Relaxed structures: GdCu

Films of GdCu with (110) faces were cut to different thicknesses. Each has the bulk's composition, and bare surfaces. The in-plane lattice was held at the bulk's, and all atoms relaxed.

GdCu (Pm-3m), spin-polarized, relaxed in PBEsol:
{"group": "Pm-3m", "cell": {"a": 3.445}, "sites": [["Cu", "1b", 0.5, 0.5, 0.5], ["Gd", "1a", 0, 0, 0]]}

GdCu (Pm-3m), spin-polarized, relaxed in r2SCAN:
{"group": "Pm-3m", "cell": {"a": 3.485}, "sites": [["Cu", "1b", 0.5, 0.5, 0.5], ["Gd", "1a", 0, 0, 0]]}

The (110) surface of GdCu (Pm-3m), 7.3 Å film, spin-polarized, relaxed in PBEsol:
6
Lattice="3.4454 0 0 0 4.8725 0 0 0 17.8726" pbc="T T F"
Gd 0 2.436 6.487
Cu 1.723 0 6.727
Gd 0 0 8.936
Cu 1.723 2.436 8.936
Cu 1.723 0 11.146
Gd 0 2.436 11.386

The (110) surface of GdCu (Pm-3m), 7.3 Å film, spin-polarized, relaxed in r2SCAN:
6
Lattice="3.4847 0 0 0 4.9281 0 0 0 17.8726" pbc="T T F"
Gd 0 2.464 6.447
Cu 1.742 0 6.703
Gd 0 0 8.936
Cu 1.742 2.464 8.936
Cu 1.742 0 11.17
Gd 0 2.464 11.426

The (110) surface of GdCu (Pm-3m), 9.7 Å film, spin-polarized, relaxed in PBEsol:
8
Lattice="3.4454 0 0 0 4.8725 0 0 0 20.3088" pbc="T T F"
Gd 0 2.436 6.401
Cu 1.723 0 6.832
Cu 1.723 2.436 8.645
Gd 0 0 9.029
Gd 0 2.436 11.28
Cu 1.723 0 11.664
Cu 1.723 2.436 13.477
Gd 0 0 13.908

The (110) surface of GdCu (Pm-3m), 9.7 Å film, spin-polarized, relaxed in r2SCAN:
8
Lattice="3.4847 0 0 0 4.9281 0 0 0 20.3088" pbc="T T F"
Gd 0 2.464 6.337
Cu 1.742 0 6.785
Cu 1.742 2.464 8.589
Gd 0 0 8.984
Gd 0 2.464 11.325
Cu 1.742 0 11.72
Cu 1.742 2.464 13.524
Gd 0 0 13.972

The (110) surface of GdCu (Pm-3m), 12.2 Å film, spin-polarized, relaxed in PBEsol:
10
Lattice="3.4454 0 0 0 4.8725 0 0 0 22.7451" pbc="T T F"
Gd 0 2.436 6.438
Cu 1.723 0 6.789
Cu 1.723 2.436 8.763
Gd 0 0 8.997
Cu 1.723 0 11.373
Gd 0 2.436 11.373
Gd 0 0 13.748
Cu 1.723 2.436 13.982
Cu 1.723 0 15.956
Gd 0 2.436 16.307

The (110) surface of GdCu (Pm-3m), 12.2 Å film, spin-polarized, relaxed in r2SCAN:
10
Lattice="3.4847 0 0 0 4.9281 0 0 0 22.7451" pbc="T T F"
Gd 0 2.464 6.357
Cu 1.742 0 6.745
Cu 1.742 2.464 8.681
Gd 0 0 8.95
Cu 1.742 0 11.373
Gd 0 2.464 11.373
Gd 0 0 13.795
Cu 1.742 2.464 14.064
Cu 1.742 0 16
Gd 0 2.464 16.388

The (110) surface of GdCu (Pm-3m), 14.6 Å film, spin-polarized, relaxed in PBEsol:
12
Lattice="3.4454 0 0 0 4.8725 0 0 0 25.1814" pbc="T T F"
Gd 0 2.436 6.398
Cu 1.723 0 6.817
Cu 1.723 2.436 8.653
Gd 0 0 9.012
Gd 0 2.436 11.311
Cu 1.723 0 11.551
Cu 1.723 2.436 13.63
Gd 0 0 13.87
Gd 0 2.436 16.169
Cu 1.723 0 16.528
Cu 1.723 2.436 18.365
Gd 0 0 18.784

The (110) surface of GdCu (Pm-3m), 14.6 Å film, spin-polarized, relaxed in r2SCAN:
12
Lattice="3.4847 0 0 0 4.9281 0 0 0 25.1814" pbc="T T F"
Gd 0 2.464 6.3
Cu 1.742 0 6.742
Cu 1.742 2.464 8.563
Gd 0 0 8.948
Gd 0 2.464 11.298
Cu 1.742 0 11.543
Cu 1.742 2.464 13.638
Gd 0 0 13.883
Gd 0 2.464 16.234
Cu 1.742 0 16.618
Cu 1.742 2.464 18.439
Gd 0 0 18.882
